Relaxed structures: Hf3TaNb2C6

Films of Hf3TaNb2C6 with (010) faces were cut to different thicknesses. Each has the bulk's composition, and bare surfaces. Indices refer to the conventional cell of the ordered crystal (C2/m). On the hexagonal axes of the simpler crystal in which Nb and Ta aren't told apart, (010) is of the type {11-20}. The in-plane lattice was held at the bulk's, and all atoms relaxed.

Hf3TaNb2C6 (C2/m), relaxed in PBEsol:
{"group": "C2/m", "cell": {"a": 5.529, "b": 9.579, "c": 5.548, "beta": 109.41}, "sites": [["C", "4i", 0.249, 0.5, 0.7418], ["C", "8j", 0.2465, 0.1658, 0.742], ["Hf", "2b", 0, 0.5, 0], ["Hf", "4g", 0, 0.1669, 0], ["Nb", "4h", 0, 0.3337, 0.5], ["Ta", "2c", 0, 0, 0.5]]}

The (010) surface of Hf3TaNb2C6 (C2/m), 4.8 Å film, relaxed in r2SCAN:
12
Lattice="5.5844 -0.0006 0 -1.8502 5.2505 0 0 0 16.1976" pbc="T T F"
C 1.03 1.297 6.515
C 2.704 3.953 6.515
Hf -0.925 2.625 6.581
Nb 2.792 0 6.696
Hf 0 0 8.099
C 3.725 1.359 8.099
Ta 1.867 2.625 8.099
C 0.009 3.891 8.099
Nb 2.792 0 9.502
Hf -0.925 2.625 9.616
C 1.03 1.297 9.682
C 2.704 3.953 9.682

The (010) surface of Hf3TaNb2C6 (C2/m), 4.8 Å film, relaxed in PBEsol:
12
Lattice="5.5484 0 0 -1.8378 5.2148 0 0 0 16.1976" pbc="T T F"
C 1.022 1.289 6.522
C 2.688 3.926 6.522
Hf -0.919 2.607 6.587
Nb 2.774 0 6.691
Hf 0 0 8.099
C 3.692 1.337 8.099
Ta 1.855 2.607 8.099
C 0.018 3.878 8.099
Nb 2.774 0 9.507
Hf -0.919 2.607 9.611
C 1.022 1.289 9.675
C 2.688 3.926 9.675

The (010) surface of Hf3TaNb2C6 (C2/m), 9.6 Å film, relaxed in r2SCAN:
24
Lattice="5.5844 -0.0006 0 -1.8502 5.2505 0 0 0 20.9872" pbc="T T F"
C 1.039 1.292 6.53
Hf -0.925 2.625 6.55
C 2.696 3.958 6.53
Nb 2.792 0 6.698
Hf 0 0 8.045
C 3.706 1.33 8.028
Ta 1.867 2.625 7.992
C 0.028 3.92 8.028
Nb 2.792 0 9.744
C 0.97 1.327 9.689
Hf -0.925 2.625 9.704
C 2.764 3.923 9.689
Nb 1.867 2.625 11.244
Hf 0 0 11.283
C 3.689 1.298 11.299
C 0.045 3.952 11.299
Hf -0.925 2.625 12.942
Ta 2.792 0 12.995
C 0.953 1.295 12.959
C 2.781 3.955 12.959
Nb 1.867 2.625 14.289
Hf 0 0 14.438
C 3.621 1.333 14.458
C 0.113 3.917 14.458

The (010) surface of Hf3TaNb2C6 (C2/m), 9.6 Å film, relaxed in PBEsol:
24
Lattice="5.5484 0 0 -1.8378 5.2148 0 0 0 20.9872" pbc="T T F"
C 1.031 1.283 6.546
C 2.679 3.932 6.546
Hf -0.919 2.607 6.575
Nb 2.774 0 6.719
Ta 1.855 2.607 8.031
Hf 0 0 8.068
C 3.68 1.317 8.056
C 0.03 3.898 8.056
Nb 2.774 0 9.738
C 0.965 1.319 9.69
Hf -0.919 2.607 9.708
C 2.745 3.896 9.69
Nb 1.855 2.607 11.249
Hf 0 0 11.279
C 3.664 1.289 11.298
C 0.047 3.926 11.298
C 0.949 1.29 12.931
Hf -0.919 2.607 12.919
C 2.762 3.924 12.931
Ta 2.774 0 12.956
Nb 1.855 2.607 14.268
Hf 0 0 14.412
C 3.598 1.324 14.442
C 0.112 3.89 14.442

The (010) surface of Hf3TaNb2C6 (C2/m), 14.4 Å film, relaxed in r2SCAN:
36
Lattice="5.5844 -0.0006 0 -1.8502 5.2505 0 0 0 25.7769" pbc="T T F"
C 1.034 1.296 6.508
Hf -0.925 2.625 6.546
C 2.7 3.954 6.508
Nb 2.792 0 6.676
Hf 0 0 8.013
C 3.709 1.335 8.013
Ta 1.867 2.625 7.958
C 0.025 3.915 8.013
Nb 2.792 0 9.667
C 0.972 1.329 9.675
Hf -0.925 2.625 9.675
C 2.763 3.92 9.675
Nb 1.867 2.625 11.236
Hf 0 0 11.264
C 3.688 1.297 11.299
C 0.046 3.953 11.299
Ta 2.792 0 12.888
C 0.982 1.312 12.888
Hf -0.925 2.625 12.888
C 2.753 3.938 12.888
Hf 0 0 14.513
C 3.688 1.297 14.478
Nb 1.867 2.625 14.541
C 0.046 3.953 14.478
Nb 2.792 0 16.11
C 0.972 1.329 16.102
Hf -0.925 2.625 16.101
C 2.763 3.92 16.102
Hf 0 0 17.764
C 3.709 1.335 17.764
Ta 1.867 2.625 17.819
C 0.025 3.915 17.764
Nb 2.792 0 19.101
Hf -0.925 2.625 19.231
C 1.034 1.296 19.269
C 2.7 3.954 19.269

The (010) surface of Hf3TaNb2C6 (C2/m), 14.4 Å film, relaxed in PBEsol:
36
Lattice="5.5484 0 0 -1.8378 5.2148 0 0 0 25.7769" pbc="T T F"
C 1.028 1.286 6.541
C 2.683 3.929 6.541
Hf -0.919 2.607 6.581
Nb 2.774 0 6.711
Ta 1.855 2.607 8.019
Hf 0 0 8.057
C 3.683 1.32 8.054
C 0.028 3.895 8.054
Nb 2.774 0 9.698
C 0.967 1.32 9.691
Hf -0.919 2.607 9.697
C 2.744 3.894 9.691
Hf 0 0 11.28
C 3.662 1.289 11.307
Nb 1.855 2.607 11.264
C 0.048 3.926 11.307
Ta 2.774 0 12.888
C 0.974 1.307 12.888
Hf -0.919 2.607 12.888
C 2.737 3.908 12.888
Hf 0 0 14.497
C 3.662 1.289 14.47
Nb 1.855 2.607 14.513
C 0.048 3.926 14.47
Nb 2.774 0 16.079
C 0.967 1.32 16.085
Hf -0.919 2.607 16.08
C 2.744 3.894 16.085
Hf 0 0 17.72
C 3.683 1.32 17.723
C 0.028 3.895 17.723
Ta 1.855 2.607 17.758
Nb 2.774 0 19.066
C 1.028 1.286 19.236
Hf -0.919 2.607 19.196
C 2.683 3.929 19.236
